Relaxed structures: Co2NiAl

A uniaxial stress strained Co2NiAl along [111]. Positive strain is tensile. The atoms and the rest of the lattice relaxed, so that the only stress is the imposed one.

Co2NiAl (Fm-3m), spin-polarized, relaxed in BEEF-vdW (VASP):
{"group": "Fm-3m", "cell": {"a": 5.682}, "sites": [["Al", "4a", 0, 0, 0], ["Co", "8c", 0.25, 0.25, 0.25], ["Ni", "4b", 0, 0, 0.5]]}

Co2NiAl (Fm-3m), spin-polarized, relaxed in SCAN (VASP) (doubtful):
{"group": "Fm-3m", "cell": {"a": 5.592}, "sites": [["Al", "4a", 0, 0, 0], ["Co", "8c", 0.25, 0.25, 0.25], ["Ni", "4b", 0, 0, 0.5]]}

Co2NiAl (Fm-3m), -1.6% uniaxial strain along [111], spin-polarized, relaxed in PBEsol (VASP):
{"group": "R-3m", "cell": {"a": 3.96, "c": 9.517}, "sites": [["Al", "3a", 0, 0, 0], ["Co", "6c", 0, 0, 0.25], ["Ni", "3b", 0, 0, 0.5]]}

Co2NiAl (Fm-3m), -1.6% uniaxial strain along [111], spin-polarized, relaxed in BEEF-vdW (VASP):
{"group": "R-3m", "cell": {"a": 4.029, "c": 9.685}, "sites": [["Al", "3a", 0, 0, 0], ["Co", "6c", 0, 0, 0.25], ["Ni", "3b", 0, 0, 0.5]]}

Co2NiAl (Fm-3m), -1.6% uniaxial strain along [111], spin-polarized, relaxed in SCAN (VASP) (doubtful):
{"group": "R-3m", "cell": {"a": 3.967, "c": 9.531}, "sites": [["Al", "3a", 0, 0, 0], ["Co", "6c", 0, 0, 0.2501], ["Ni", "3b", 0, 0, 0.5]]}

Co2NiAl (Fm-3m), -0.8% uniaxial strain along [111], spin-polarized, relaxed in PBEsol (VASP):
{"group": "R-3m", "cell": {"a": 3.954, "c": 9.594}, "sites": [["Al", "3a", 0, 0, 0], ["Co", "6c", 0, 0, 0.25], ["Ni", "3b", 0, 0, 0.5]]}

Co2NiAl (Fm-3m), -0.8% uniaxial strain along [111], spin-polarized, relaxed in BEEF-vdW (VASP):
{"group": "R-3m", "cell": {"a": 4.023, "c": 9.763}, "sites": [["Al", "3a", 0, 0, 0], ["Co", "6c", 0, 0, 0.25], ["Ni", "3b", 0, 0, 0.5]]}

Co2NiAl (Fm-3m), -0.8% uniaxial strain along [111], spin-polarized, relaxed in SCAN (VASP) (doubtful):
{"group": "R-3m", "cell": {"a": 3.96, "c": 9.609}, "sites": [["Al", "3a", 0, 0, 0], ["Co", "6c", 0, 0, 0.2501], ["Ni", "3b", 0, 0, 0.5]]}

Co2NiAl (Fm-3m), +0.8% uniaxial strain along [111], spin-polarized, relaxed in PBEsol (VASP):
{"group": "R-3m", "cell": {"a": 3.943, "c": 9.749}, "sites": [["Al", "3a", 0, 0, 0], ["Co", "6c", 0, 0, 0.25], ["Ni", "3b", 0, 0, 0.5]]}

Co2NiAl (Fm-3m), +0.8% uniaxial strain along [111], spin-polarized, relaxed in BEEF-vdW (VASP):
{"group": "R-3m", "cell": {"a": 4.013, "c": 9.921}, "sites": [["Al", "3a", 0, 0, 0], ["Co", "6c", 0, 0, 0.25], ["Ni", "3b", 0, 0, 0.5]]}

Co2NiAl (Fm-3m), +0.8% uniaxial strain along [111], spin-polarized, relaxed in SCAN (VASP) (doubtful):
{"group": "R-3m", "cell": {"a": 3.948, "c": 9.763}, "sites": [["Al", "3a", 0, 0, 0], ["Co", "6c", 0, 0, 0.25], ["Ni", "3b", 0, 0, 0.5]]}

Co2NiAl (Fm-3m), +1.6% uniaxial strain along [111], spin-polarized, relaxed in PBEsol (VASP):
{"group": "R-3m", "cell": {"a": 3.938, "c": 9.827}, "sites": [["Al", "3a", 0, 0, 0], ["Co", "6c", 0, 0, 0.2499], ["Ni", "3b", 0, 0, 0.5]]}

Co2NiAl (Fm-3m), +1.6% uniaxial strain along [111], spin-polarized, relaxed in BEEF-vdW (VASP):
{"group": "R-3m", "cell": {"a": 4.007, "c": 10.0}, "sites": [["Al", "3a", 0, 0, 0], ["Co", "6c", 0, 0, 0.2499], ["Ni", "3b", 0, 0, 0.5]]}

Co2NiAl (Fm-3m), +1.6% uniaxial strain along [111], spin-polarized, relaxed in SCAN (VASP):
{"group": "R-3m", "cell": {"a": 3.943, "c": 9.841}, "sites": [["Al", "3a", 0, 0, 0], ["Co", "6c", 0, 0, 0.2499], ["Ni", "3b", 0, 0, 0.5]]}

Co2NiAl (Fm-3m), +1.6% uniaxial strain along [111], other dimensions held, spin-polarized, relaxed in PBEsol (VASP):
{"group": "R-3m", "cell": {"a": 3.948, "c": 9.827}, "sites": [["Al", "3a", 0, 0, 0], ["Co", "6c", 0, 0, 0.2499], ["Ni", "3b", 0, 0, 0.5]]}

Co2NiAl (Fm-3m), +1.6% uniaxial strain along [111], other dimensions held, spin-polarized, relaxed in BEEF-vdW (VASP):
{"group": "R-3m", "cell": {"a": 4.018, "c": 10.0}, "sites": [["Al", "3a", 0, 0, 0], ["Co", "6c", 0, 0, 0.2499], ["Ni", "3b", 0, 0, 0.5]]}

Co2NiAl (Fm-3m), +1.6% uniaxial strain along [111], other dimensions held, spin-polarized, relaxed in SCAN (VASP):
{"group": "R-3m", "cell": {"a": 3.954, "c": 9.841}, "sites": [["Al", "3a", 0, 0, 0], ["Co", "6c", 0, 0, 0.2499], ["Ni", "3b", 0, 0, 0.5]]}
